Lu2Ru3Fe3Si4 (P2/m)

This crystal was built from La2Ru3Fe3Si4 (Pm; itself made from LaRu3Si2 by substitution) by replacing La by Lu.

PBEsol: plane-wave DFT (VASP), gave the structure
PET-OMat-S: machine-learned potential, relaxed for itself
r2SCAN+rVV10: meta-GGA DFT (our DFT code), at the PBEsol geometry

Computing times, on virtual CPUs of a shared Intel Xeon (Granite Rapids) server
Method | k-points | One run
PBEsol (VASP) | 6×4×6 | not given
r2SCAN+rVV10 (our DFT code) | 6×4×6 | 2.1 min on 16 CPUs
PET-OMat-S | n/a | 1.3 s on 1 CPU
One run is the wall time to compute the 12-atom cell from scratch, at fixed geometry with those k-points, plus any analysis of its bands, orbitals and charges, which differs between methods.

The density of states is a broadened average over interpolated bands, and can be 20% or more from the value at the Fermi level itself. Bulk Lu2Ru3Fe3Si4 was computed with parallel spins. At its relaxed geometry under PBEsol, one antiparallel start ends about 50 meV per magnetic atom higher, and no other order was tried.

data_Lu2Ru3Fe3Si4
_symmetry_space_group_name_H-M 'P2/m'
_symmetry_Int_Tables_number 10
_cell_length_a 5.096
_cell_length_b 7.266
_cell_length_c 5.242
_cell_angle_alpha 90
_cell_angle_beta 117.27
_cell_angle_gamma 90
loop_
_atom_site_label
_atom_site_fract_x
_atom_site_fract_y
_atom_site_fract_z
Si1 0.3337 0.2458 0.6544
Fe1 0.5 0.5 0.5
Fe2 0.5 0 0.5
Fe3 0 0 0.5
Ru1 0.5 0 0
Ru2 0 0.5 0.5
Ru3 0.5 0.5 0
Lu1 0 0.2511 0

At 0 K, PET-OMat-S finds it unstable, with imaginary vibration at the zone centre (down to 43i cm⁻¹).

Property | PBEsol | PET-OMat-S | r2SCAN+rVV10
Formation energy (eV/atom) | −0.646 | −0.594 | n/a
Spin moment per atom (μB) | 0.34 | n/a | 0.47
Volume per atom (Å³) | 14.38 | 14.81 | n/a
Bulk modulus (GPa) | n/a | 160 | n/a
Density of states within 0.4 eV of E_F (states/eV per atom) | 0.79 | n/a | 0.61

It has no band gap in PBEsol, and the states at the Fermi level are mainly Fe d and Ru d.